Relaxed structures: ZrCoH3

In ZrCoH3, every Zr atom was replaced by Ru or Sn. Each began in the structure of ZrCoH3, and the atoms and the lattice relaxed within its symmetry.

SnCoH3 (Cmcm), unstable to distortion according to a learned potential, relaxed in PBE (GPAW):
{"group": "Cmcm", "cell": {"a": 3.281, "b": 14.127, "c": 4.783}, "sites": [["Co", "4c", 0, 0.0625, 0.25], ["H", "4c", 0, 0.4294, 0.75], ["H", "8f", 0, 0.1721, 0.1558], ["Sn", "4c", 0, 0.406, 0.25]]}

RuCoH3 (Cmcm), held on the lattice of ZrCoH3, spin-polarized, relaxed in PBE (GPAW):
{"group": "Cmcm", "cell": {"a": 3.537, "b": 10.372, "c": 4.312}, "sites": [["Co", "4c", 0, 0.0553, 0.25], ["H", "4c", 0, 0.4965, 0.75], ["H", "8f", 0, 0.1861, 0.5179], ["Ru", "4c", 0, 0.3328, 0.25]]}
